W2Co3Ag3 (Amm2)

The starting structure is that of WCo3 (P6_3/mmc), with 1/2 of the Co replaced by Ag in one ordered arrangement.

Method
We optimised the atoms and lattice with plane-wave r2SCAN in VASP, keeping the symmetry. For comparison we relaxed it with PBEsol (VASP) and the machine-learned potential PET-OMat-S.

Computing times, on virtual CPUs of a shared Intel Xeon server
Method | k-points | One run
r2SCAN (VASP) | 9×8×8 | not given
r2SCAN (GPAW) | 9×8×8 | 11 min on 8 CPUs
PBEsol (VASP) | 9×8×8 | not given
TM (VASP) | 9×8×8 | not given
PET-OMat-S | n/a | under 1 s on 1 CPU
One run is the wall time to compute the 8-atom cell from scratch, at fixed geometry with those k-points, plus any analysis of its bands, orbitals and charges, which differs between methods.

The properties listed below are for a state with no moment on Co. The density of states is a broadened average over interpolated bands, and can be 20% or more from the value at the Fermi level itself. The k-mesh alone can make changes of about 3% in the density of states, so its trend here is hardly resolved.

Structure
The crystal is orthorhombic (Amm2). Its primitive cell in POSCAR format:
W2Co3Ag3
1.0
4.3158 0 0
0 5.0109 -2.6729
0 5.0109 2.6729
Co Ag W
3 3 2
Direct
0.5 0.6334 0.1757
0 0.8329 0.8329
0.5 0.1757 0.6334
0 0.818 0.3288
0.5 0.15 0.15
0 0.3288 0.818
0.5 0.7283 0.7283
0 0.333 0.333

Properties
Property | r2SCAN | PBEsol | PET-OMat-S
Formation energy (eV/atom) | 0.706 | 0.526 | 0.553
Volume per atom (Å³) | 14.45 | 14.03 | 14.82
Bulk modulus (GPa) | n/a | n/a | 144
Density of states at E_F (states/eV per atom) | 0.96 | 1.02 | n/a

It has no band gap in r2SCAN, and the states at the Fermi level are mainly Co d and W d.

Stability
At 0 K, PET-OMat-S finds no imaginary vibration in a supercell of 64 atoms. In r2SCAN it is unstable against its elements.